Computed properties of KCd2InS4 (I-42m)

KCd2InS4 was derived from AgCd2InS4 (I-42m) by replacing Ag by K.

Method
We optimised the atoms and lattice with plane-wave PBEsol in VASP, keeping the symmetry. For comparison we relaxed it with the hybrid HSE06 (VASP) and r2SCAN (VASP).

Computing times, on virtual CPUs of a shared Intel Xeon server
Method | k-points | One run
PBEsol (VASP) | 6×6×6 | 2.2 min on 1 CPU
r2SCAN (VASP) | 6×6×6 | 2.5 min on 2 CPUs
LMBJ (VASP) | 6×6×6 | 4.9 min on 1 CPU
revM06 (VASP) | 3×3×3 | 2.3 min on 12 CPUs
HSE06 (VASP) | 3×3×3 | 2.8 min on 16 CPUs
One run is the wall time to compute the 8-atom cell from scratch, at fixed geometry with those k-points, plus any analysis of its bands, orbitals and charges, which differs between methods. Semilocal runs correct the energies, forces and stresses of HSE06 (VASP) for a coarse k-mesh, and a single run's time leaves them out.

The cell's proportions changed by 24% as it relaxed. The formation energy's elemental references include the S8 molecule. The HSE06 k-mesh is coarse, which can put its gap about 0.1 eV off.

Structure
The crystal is tetragonal (I-42m). Its primitive cell in POSCAR format:
KCd2InS4
1.0
-3.2364 3.2364 5.1258
3.2364 -3.2364 5.1258
3.2364 3.2364 -5.1258
S K Cd In
4 1 2 1
Direct
0.1427 0.5745 0
0.4255 0.4255 0.5682
0.5745 0.1427 0
0.8573 0.8573 0.4318
0 0 0
0.25 0.75 0.5
0.75 0.25 0.5
0.5 0.5 0

Properties
Property | Method and value
Band gap (eV) | PBEsol gives 1.21, HSE06 gives 2.32, r2SCAN gives 1.55
Formation energy (eV/atom) | PBEsol gives −0.711, HSE06 gives −0.826, r2SCAN gives −0.903
Volume per atom (Å³) | PBEsol gives 26.84, HSE06 gives 27.75, r2SCAN gives 26.74
Bulk modulus (GPa) | PBEsol gives 35, r2SCAN gives 33

In PBEsol the gap is direct; the valence edge is mainly S p; the conduction edge is mainly Cd s and S s. revM06 typically makes a semiconductor's gap 1.3 eV too wide. The hybrid revM06 in the program VASP disagrees on the band gap, giving 3.73 eV. LMBJ in the program VASP disagrees on the band gap, giving 2.90 eV. The machine-learned potential PET-MAD-S 1.6+D3(BJ) has no result, as it relaxes the crystal to another structure.

Stability
At 0 K, PBEsol finds no imaginary vibration at the zone centre.